Computed properties of Ta2MoWS3Se5 (Cm)

Ta2MoWS3Se5 was modelled from Ta2Mo2S3Se5 (Cm; itself made from MoSe2 by substitution) by replacing 50% of the Mo by W in an ordered pattern.

We optimised the atoms and lattice with plane-wave r2SCAN+D3(BJ) in VASP, keeping the symmetry. We then ran mTASK (VASP) on the result. For comparison we relaxed it with rev-vdW-DF2 (VASP).

Computing times, on virtual CPUs of a shared Intel Xeon server
Method | k-points | One run
r2SCAN+D3(BJ) (VASP) | 9×6×9 | not given
r2SCAN+D3(BJ) (GPAW) | 9×6×9 | 30 min on 8 CPUs
rev-vdW-DF2 (VASP) | 9×6×9 | not given
mTASK (VASP) | 9×6×9 | not given
One run is the wall time to compute the 12-atom cell from scratch, at fixed geometry with those k-points, plus any analysis of its bands, orbitals and charges, which differs between methods.

The formation energy's elemental references include the S8 molecule. mTASK is a more strongly nonlocal form of the meta-GGA TASK, made for the gaps of low-dimensional materials. The density of states is a broadened average over interpolated bands, and can be 20% or more from the value at the Fermi level itself. The k-mesh alone can make changes of about 3% in the density of states, so its trend here is hardly resolved.

The crystal is monoclinic, Cm (No. 8), with a = 26.041 Å, b = 3.329 Å, c = 5.778 Å, β = 102.4°. Its sites are S 2a (0.9352, 0, 0.262), 2a (0.1868, 0, 0.860), 2a (0.0623, 0, 0.739); Se 2a (0.6897, 0, 0.357), 2a (0.8107, 0, 0.140), 2a (0.5591, 0, 0.231), 2a (0.4414, 0, 0.767), 2a (0.3125, 0, 0.643); W 2a (0.8767, 0, 0.532); Mo 2a (0.3767, 0, 0.043); Ta 2a (0.6245, 0, 0.948), 2a (0.1244, 0, 0.479).

Formation energy (eV/atom): r2SCAN+D3(BJ) gives −0.923, rev-vdW-DF2 gives −0.851
Volume per atom (Å³): r2SCAN+D3(BJ) gives 20.38, rev-vdW-DF2 gives 20.34
Density of states within 0.4 eV of E_F (states/eV per atom): r2SCAN+D3(BJ) gives 0.33, rev-vdW-DF2 gives 0.39, mTASK gives 0.29

It has no band gap in r2SCAN+D3(BJ), and the states at the Fermi level are mainly Ta d.